Crystal record: Ca2TaTiO6 (Fm-3m)

Ca2TaTiO6 was built from BaTiO3 (Pm-3m) by replacing Ba by Sr, then replacing 50% of the Ti by Ta in an ordered pattern, then replacing Sr by Ca.

The geometry is from PBEsol (VASP, 520 eV cutoff) under symmetry constraints. Values from the machine-learned potential MACE-MPA-0 follow a separate relaxation.

Computing times, on virtual CPUs of a shared server
Method | k-points | One run
PBEsol (VASP) | 8×8×8 | 2 min on 1 CPU
r2SCAN (VASP) | 8×8×8 | 7.9 min on 1 CPU
MACE-MPA-0 | n/a | under 1 s on 1 CPU
One run is the wall time to compute the 10-atom cell from scratch, at fixed geometry with those k-points, plus any analysis of its bands, orbitals and charges, which differs between methods.

A machine-learned potential finds that this structure, once disturbed, distorts and gains at least 60 meV per atom. The density of states is a broadened average over interpolated bands, and can be 20% or more from the value at the Fermi level itself.

Property | PBEsol | MACE-MPA-0
Formation energy (eV/atom) | −3.092 | −3.118
Volume per atom (Å³) | 12.05 | 12.44
Bulk modulus (GPa) | n/a | 180
Density of states at E_F (states/eV per atom) | 0.20 | n/a

It has no band gap in PBEsol, and the states at the Fermi level are mainly Ti d and Ta d.

At 0 K, MACE-MPA-0 finds it unstable, with imaginary vibration at the zone centre (down to 198i cm⁻¹).

data_Ca2TaTiO6
_symmetry_space_group_name_H-M 'Fm-3m'
_symmetry_Int_Tables_number 225
_cell_length_a 7.84
_cell_length_b 7.84
_cell_length_c 7.84
_cell_angle_alpha 90
_cell_angle_beta 90
_cell_angle_gamma 90
loop_
_atom_site_label
_atom_site_fract_x
_atom_site_fract_y
_atom_site_fract_z
O1 0 0 0.2518
Ta1 0 0 0
Ti1 0 0 0.5
Ca1 0.25 0.25 0.25